Relaxed structures: SnO

In SnO, every O atom was replaced by S or Se. Each began in the structure of SnO, and the atoms and the lattice relaxed within its symmetry.

SnO (P4/nmm), relaxed in rev-vdW-DF2 (VASP):
{"group": "P4/nmm", "origin": 2, "cell": {"a": 3.846, "c": 4.845}, "sites": [["O", "2a", 0.25, 0.75, 0], ["Sn", "2c", 0.25, 0.25, 0.7606]]}

SnS (P4/nmm), unstable to distortion according to a learned potential, relaxed in rev-vdW-DF2 (VASP):
{"group": "P4/nmm", "origin": 2, "cell": {"a": 4.894, "c": 4.202}, "sites": [["S", "2a", 0.25, 0.75, 0], ["Sn", "2c", 0.25, 0.25, 0.7062]]}

SnSe (P4/nmm), unstable to distortion according to a learned potential, relaxed in rev-vdW-DF2 (VASP):
{"group": "P4/nmm", "origin": 2, "cell": {"a": 5.155, "c": 4.139}, "sites": [["Se", "2a", 0.25, 0.75, 0], ["Sn", "2c", 0.25, 0.25, 0.6839]]}
